Relaxed structures: Pd8Si2P

Films of Pd8Si2P with (110) faces were cut to different thicknesses. Each has the bulk's composition, and bare surfaces. Indices refer to the conventional cell of the ordered crystal (C2/m). The in-plane lattice was held at the bulk's, and all atoms relaxed.

Pd8Si2P (C2/m), relaxed in PBEsol:
{"group": "C2/m", "cell": {"a": 14.525, "b": 4.021, "c": 5.538, "beta": 107.21}, "sites": [["P", "2a", 0, 0, 0], ["Pd", "4i", 0.0292, 0.5, 0.7841], ["Pd", "4i", 0.0929, 0, 0.4404], ["Pd", "4i", 0.1627, 0, 0.9678], ["Pd", "4i", 0.2074, 0.5, 0.3124], ["Si", "4i", 0.1809, 0.5, 0.7046]]}

The (110) surface of Pd8Si2P (C2/m), 3.9 Å film, relaxed in r2SCAN:
11
Lattice="5.5975 0.003 0 -2.1669 7.2951 0 0 0 16.6364" pbc="T T F"
Pd 1.283 0.047 6.713
Pd 2.568 5.056 7.166
Si 0.196 5.402 7.421
Pd -0.814 3.283 7.485
Pd 3.599 0.004 8.339
P 0.001 1.13 8.318
Pd 2 2.26 8.297
Si 3.236 4.157 9.216
Pd -1.352 6.273 9.152
Pd 0.863 4.503 9.47
Pd 4.315 2.216 9.923

The (110) surface of Pd8Si2P (C2/m), 3.9 Å film, relaxed in PBEsol:
11
Lattice="5.5385 -0.0004 0 -2.1485 7.2231 0 0 0 16.6364" pbc="T T F"
Pd 1.24 0.027 6.717
Pd 2.572 5.027 7.174
Pd -0.821 3.202 7.446
Si 0.174 5.323 7.422
P 0 1.119 8.318
Pd 1.99 2.253 8.268
Pd 1.4 7.208 8.369
Si 3.216 4.138 9.215
Pd -1.327 6.259 9.19
Pd 0.818 4.434 9.462
Pd 4.298 2.211 9.919

The (110) surface of Pd8Si2P (C2/m), 7.7 Å film, relaxed in r2SCAN:
22
Lattice="5.5975 0.003 0 -2.1669 7.2951 0 0 0 20.4984" pbc="T T F"
Pd -0.884 7.137 6.64
Pd 2.774 5.046 7.248
Si 0.435 5.312 7.374
Pd -0.698 3.226 7.676
Pd 2.117 2.361 7.891
Pd 3.681 0.031 8.259
P 0.17 1.079 8.293
Pd -1.11 6.222 9.15
Si 3.304 4.027 9.345
Pd 1.026 4.39 9.549
Pd 4.23 1.978 10.114
Pd 1.369 1.417 10.385
Pd 2.407 6.299 10.949
Si 0.128 6.662 11.154
Pd -1.055 4.464 11.349
P -0.168 2.312 12.205
Pd 1.918 3.363 12.239
Pd 3.483 1.033 12.608
Pd 0.7 0.165 12.823
Si 2.998 5.378 13.124
Pd 0.659 5.643 13.251
Pd 4.316 3.553 13.859

The (110) surface of Pd8Si2P (C2/m), 7.7 Å film, relaxed in PBEsol:
22
Lattice="5.5385 -0.0004 0 -2.1485 7.2231 0 0 0 20.4984" pbc="T T F"
Pd -0.894 7.071 6.65
Pd 2.738 5.001 7.272
Si 0.392 5.223 7.356
Pd -0.742 3.153 7.694
Pd 2.05 2.347 7.87
P 0.127 1.046 8.301
Pd 1.441 7.219 8.328
Pd -1.128 6.166 9.148
Si 3.239 3.97 9.383
Pd 0.975 4.343 9.547
Pd 4.178 1.929 10.147
Pd 1.361 1.428 10.351
Pd 2.415 6.237 10.952
Si 0.151 6.61 11.115
Pd -1.021 4.414 11.35
P -0.127 2.311 12.198
Pd 1.948 3.361 12.17
Pd 3.489 1.01 12.628
Pd 0.742 0.204 12.804
Si 2.997 5.357 13.142
Pd 0.651 5.579 13.227
Pd 4.284 3.508 13.848

The (110) surface of Pd8Si2P (C2/m), 11.6 Å film, relaxed in r2SCAN:
33
Lattice="5.5975 0.003 0 -2.1669 7.2951 0 0 0 24.3604" pbc="T T F"
Pd -0.852 7.251 6.633
Pd 2.702 5.043 7.227
Si 0.375 5.362 7.273
Pd -0.746 3.293 7.722
Pd 2.101 2.381 8.007
P 0.092 1.108 8.262
Pd 1.466 7.264 8.442
Pd -1.214 6.17 9.068
Si 3.246 4.05 9.467
Pd 0.981 4.55 9.489
Pd 4.274 2.02 10.118
Pd 1.332 1.256 10.378
Si 0.283 6.558 10.999
Pd 2.568 6.249 11.08
Pd -0.892 4.441 11.485
Pd 2.115 3.476 11.802
P 0.001 2.261 12.18
Pd 3.485 1.049 12.558
Pd 0.894 0.081 12.875
Pd 0.865 5.571 13.281
Si 3.15 5.261 13.361
Pd 4.268 3.268 13.982
Pd 1.326 2.505 14.242
Si 2.354 0.475 14.893
Pd 2.451 7.27 14.872
Pd -0.951 5.646 15.292
Pd 1.967 4.556 15.919
P -0.089 3.414 16.099
Pd 3.499 2.143 16.354
Pd 0.749 1.229 16.638
Si 3.058 6.458 17.088
Pd 0.731 6.776 17.133
Pd -1.313 4.566 17.727

The (110) surface of Pd8Si2P (C2/m), 11.6 Å film, relaxed in PBEsol:
33
Lattice="5.5385 -0.0004 0 -2.1485 7.2231 0 0 0 24.3604" pbc="T T F"
Pd -0.858 7.142 6.644
Pd 2.697 4.978 7.244
Si 0.36 5.251 7.274
Pd -0.758 3.192 7.715
Pd 2.064 2.339 7.982
P 0.086 1.059 8.275
Pd 1.432 7.148 8.46
Pd -1.205 6.116 9.087
Si 3.21 3.99 9.473
Pd 0.943 4.447 9.493
Pd 4.218 1.962 10.125
Pd 1.331 1.27 10.37
Si 0.274 6.49 10.996
Pd 2.547 6.181 11.073
Pd -0.88 4.371 11.498
Pd 2.084 3.451 11.806
P 0 2.238 12.18
Pd 3.454 1.025 12.554
Pd 0.88 0.105 12.863
Pd 0.843 5.517 13.287
Si 3.116 5.209 13.364
Pd 4.207 3.206 13.99
Pd 1.32 2.514 14.235
Pd 4.595 0.028 14.868
Si 2.328 0.486 14.888
Pd -0.944 5.583 15.274
Pd 1.958 4.551 15.9
P -0.086 3.417 16.086
Pd 3.475 2.137 16.378
Pd 0.758 1.284 16.645
Si 3.029 6.448 17.086
Pd 0.692 6.721 17.116
Pd -1.291 4.557 17.716
